Relaxed structures: AuCuSn2

One point defect at a time was put into AuCuSn2: Cu vacancy (next to 1 Au, 1 Cu and 6 Sn); Sn vacancy (next to 6 Au); Au vacancy (next to 2 Au and 6 Sn). The perfect cell has 36 atoms. Its lattice was held, and the atoms relaxed.

AuCuSn2 (P-3m1), relaxed in r2SCAN:
{"group": "P-3m1", "cell": {"a": 4.251, "c": 15.913}, "sites": [["Au", "1b", 0, 0, 0.5], ["Au", "2c", 0, 0, 0.3192], ["Cu", "1a", 0, 0, 0], ["Cu", "2c", 0, 0, 0.1539], ["Sn", "2d", "1/3", "2/3", 0.0767], ["Sn", "2d", "1/3", "2/3", 0.4104], ["Sn", "2d", "1/3", "2/3", 0.7699]]}

AuCuSn2 (P-3m1), relaxed in r2SCAN+D3(BJ)-ATM:
{"group": "P-3m1", "cell": {"a": 4.231, "c": 15.855}, "sites": [["Au", "1b", 0, 0, 0.5], ["Au", "2c", 0, 0, 0.3191], ["Cu", "1a", 0, 0, 0], ["Cu", "2c", 0, 0, 0.1539], ["Sn", "2d", "1/3", "2/3", 0.0766], ["Sn", "2d", "1/3", "2/3", 0.4103], ["Sn", "2d", "1/3", "2/3", 0.7704]]}

A neutral Cu vacancy (next to 1 Au, 1 Cu and 6 Sn) in AuCuSn2 (P-3m1), 36-atom cell, relaxed in r2SCAN:
{"group": "P31m", "cell": {"a": 7.363, "c": 15.913}, "sites": [["Au", "1a", 0, 0, 0.3187], ["Au", "1a", 0, 0, 0.5], ["Au", "1a", 0, 0, 0.6837], ["Au", "2b", "1/3", "2/3", 0.319], ["Au", "2b", "1/3", "2/3", 0.5008], ["Au", "2b", "1/3", "2/3", 0.6821], ["Cu", "1a", 0, 0, 0.1531], ["Cu", "1a", 0, 0, 0.997], ["Cu", "2b", "1/3", "2/3", 0.1534], ["Cu", "2b", "1/3", "2/3", 0.846], ["Cu", "2b", "1/3", "2/3", 0.9997], ["Sn", "3c", 0, 0.3213, 0.7727], ["Sn", "3c", 0, 0.3335, 0.0746], ["Sn", "3c", 0, 0.3335, 0.4103], ["Sn", "3c", 0, 0.6668, 0.2292], ["Sn", "3c", 0, 0.6674, 0.5912], ["Sn", "3c", 0, 0.6746, 0.9219]]}

A neutral Cu vacancy (next to 1 Au, 1 Cu and 6 Sn) in AuCuSn2 (P-3m1), 36-atom cell, relaxed in PBEsol:
{"group": "P31m", "cell": {"a": 7.327, "c": 15.783}, "sites": [["Au", "1a", 0, 0, 0.3192], ["Au", "1a", 0, 0, 0.5], ["Au", "1a", 0, 0, 0.6833], ["Au", "2b", "1/3", "2/3", 0.3195], ["Au", "2b", "1/3", "2/3", 0.5008], ["Au", "2b", "1/3", "2/3", 0.6817], ["Cu", "1a", 0, 0, 0.1532], ["Cu", "1a", 0, 0, 0.9966], ["Cu", "2b", "1/3", "2/3", 0.1537], ["Cu", "2b", "1/3", "2/3", 0.8458], ["Cu", "2b", "1/3", "2/3", 0.9997], ["Sn", "3c", 0, 0.3212, 0.7727], ["Sn", "3c", 0, 0.3334, 0.0747], ["Sn", "3c", 0, 0.3335, 0.4103], ["Sn", "3c", 0, 0.6669, 0.2294], ["Sn", "3c", 0, 0.6674, 0.5914], ["Sn", "3c", 0, 0.6747, 0.9216]]}

A neutral Cu vacancy (next to 1 Au, 1 Cu and 6 Sn) in AuCuSn2 (P-3m1), 36-atom cell, relaxed in r2SCAN+D3(BJ)-ATM:
{"group": "P31m", "cell": {"a": 7.329, "c": 15.855}, "sites": [["Au", "1a", 0, 0, 0.3187], ["Au", "1a", 0, 0, 0.5], ["Au", "1a", 0, 0, 0.6837], ["Au", "2b", "1/3", "2/3", 0.319], ["Au", "2b", "1/3", "2/3", 0.5008], ["Au", "2b", "1/3", "2/3", 0.6822], ["Cu", "1a", 0, 0, 0.153], ["Cu", "1a", 0, 0, 0.9968], ["Cu", "2b", "1/3", "2/3", 0.1533], ["Cu", "2b", "1/3", "2/3", 0.8461], ["Cu", "2b", "1/3", "2/3", 0.9997], ["Sn", "3c", 0, 0.3207, 0.7733], ["Sn", "3c", 0, 0.3333, 0.0746], ["Sn", "3c", 0, 0.3335, 0.4103], ["Sn", "3c", 0, 0.6669, 0.2288], ["Sn", "3c", 0, 0.6674, 0.5913], ["Sn", "3c", 0, 0.6751, 0.9217]]}

A neutral Sn vacancy (next to 6 Au) in AuCuSn2 (P-3m1), 36-atom cell, relaxed in r2SCAN:
{"group": "P31m", "cell": {"a": 7.363, "c": 15.913}, "sites": [["Au", "3c", 0, 0.3273, 0.5026], ["Au", "3c", 0, 0.3324, 0.6788], ["Au", "3c", 0, 0.3403, 0.3206], ["Cu", "3c", 0, 0.3313, 0.1544], ["Cu", "3c", 0, 0.3327, 0.9996], ["Cu", "3c", 0, 0.338, 0.8448], ["Sn", "1a", 0, 0, 0.2349], ["Sn", "1a", 0, 0, 0.9202], ["Sn", "2b", "1/3", "2/3", 0.2294], ["Sn", "2b", "1/3", "2/3", 0.5894], ["Sn", "2b", "1/3", "2/3", 0.9212], ["Sn", "3c", 0, 0.6671, 0.0768], ["Sn", "3c", 0, 0.6721, 0.4132], ["Sn", "3c", 0, 0.6728, 0.7676]]}

A neutral Sn vacancy (next to 6 Au) in AuCuSn2 (P-3m1), 36-atom cell, relaxed in PBEsol:
{"group": "P31m", "cell": {"a": 7.327, "c": 15.783}, "sites": [["Au", "3c", 0, 0.3265, 0.5025], ["Au", "3c", 0, 0.3308, 0.6783], ["Au", "3c", 0, 0.3395, 0.3211], ["Cu", "3c", 0, 0.3314, 0.1548], ["Cu", "3c", 0, 0.3327, 0.9995], ["Cu", "3c", 0, 0.3377, 0.8444], ["Sn", "1a", 0, 0, 0.2346], ["Sn", "1a", 0, 0, 0.9205], ["Sn", "2b", "1/3", "2/3", 0.2299], ["Sn", "2b", "1/3", "2/3", 0.5895], ["Sn", "2b", "1/3", "2/3", 0.9214], ["Sn", "3c", 0, 0.667, 0.0767], ["Sn", "3c", 0, 0.6707, 0.4133], ["Sn", "3c", 0, 0.6714, 0.7673]]}

A neutral Sn vacancy (next to 6 Au) in AuCuSn2 (P-3m1), 36-atom cell, relaxed in r2SCAN+D3(BJ)-ATM:
{"group": "P31m", "cell": {"a": 7.329, "c": 15.855}, "sites": [["Au", "3c", 0, 0.3251, 0.5028], ["Au", "3c", 0, 0.3305, 0.6787], ["Au", "3c", 0, 0.3402, 0.3207], ["Cu", "3c", 0, 0.3311, 0.1544], ["Cu", "3c", 0, 0.3328, 0.9996], ["Cu", "3c", 0, 0.3379, 0.8448], ["Sn", "1a", 0, 0, 0.2347], ["Sn", "1a", 0, 0, 0.9203], ["Sn", "2b", "1/3", "2/3", 0.229], ["Sn", "2b", "1/3", "2/3", 0.5895], ["Sn", "2b", "1/3", "2/3", 0.9214], ["Sn", "3c", 0, 0.6672, 0.0767], ["Sn", "3c", 0, 0.6713, 0.4132], ["Sn", "3c", 0, 0.6719, 0.7678]]}

A neutral Au vacancy (next to 2 Au and 6 Sn) in AuCuSn2 (P-3m1), 36-atom cell, relaxed in r2SCAN:
{"group": "P-31m", "cell": {"a": 7.363, "c": 15.913}, "sites": [["Au", "2d", "1/3", "2/3", 0.5], ["Au", "2e", 0, 0, 0.3257], ["Au", "4h", "1/3", "2/3", 0.3213], ["Cu", "1a", 0, 0, 0], ["Cu", "2c", "1/3", "2/3", 0], ["Cu", "2e", 0, 0, 0.1555], ["Cu", "4h", "1/3", "2/3", 0.1551], ["Sn", "6k", 0, 0.3196, 0.4148], ["Sn", "6k", 0, 0.3322, 0.7673], ["Sn", "6k", 0, 0.333, 0.0775]]}

A neutral Au vacancy (next to 2 Au and 6 Sn) in AuCuSn2 (P-3m1), 36-atom cell, relaxed in PBEsol:
{"group": "P-31m", "cell": {"a": 7.327, "c": 15.783}, "sites": [["Au", "2d", "1/3", "2/3", 0.5], ["Au", "2e", 0, 0, 0.3252], ["Au", "4h", "1/3", "2/3", 0.322], ["Cu", "1a", 0, 0, 0], ["Cu", "2c", "1/3", "2/3", 0], ["Cu", "2e", 0, 0, 0.1556], ["Cu", "4h", "1/3", "2/3", 0.1555], ["Sn", "6k", 0, 0.3182, 0.4154], ["Sn", "6k", 0, 0.3326, 0.767], ["Sn", "6k", 0, 0.3331, 0.0776]]}

A neutral Au vacancy (next to 2 Au and 6 Sn) in AuCuSn2 (P-3m1), 36-atom cell, relaxed in r2SCAN+D3(BJ)-ATM:
{"group": "P-31m", "cell": {"a": 7.329, "c": 15.855}, "sites": [["Au", "2d", "1/3", "2/3", 0.5], ["Au", "2e", 0, 0, 0.3253], ["Au", "4h", "1/3", "2/3", 0.3215], ["Cu", "1a", 0, 0, 0], ["Cu", "2c", "1/3", "2/3", 0], ["Cu", "2e", 0, 0, 0.1554], ["Cu", "4h", "1/3", "2/3", 0.1551], ["Sn", "6k", 0, 0.3181, 0.4154], ["Sn", "6k", 0, 0.3323, 0.7676], ["Sn", "6k", 0, 0.3331, 0.0775]]}
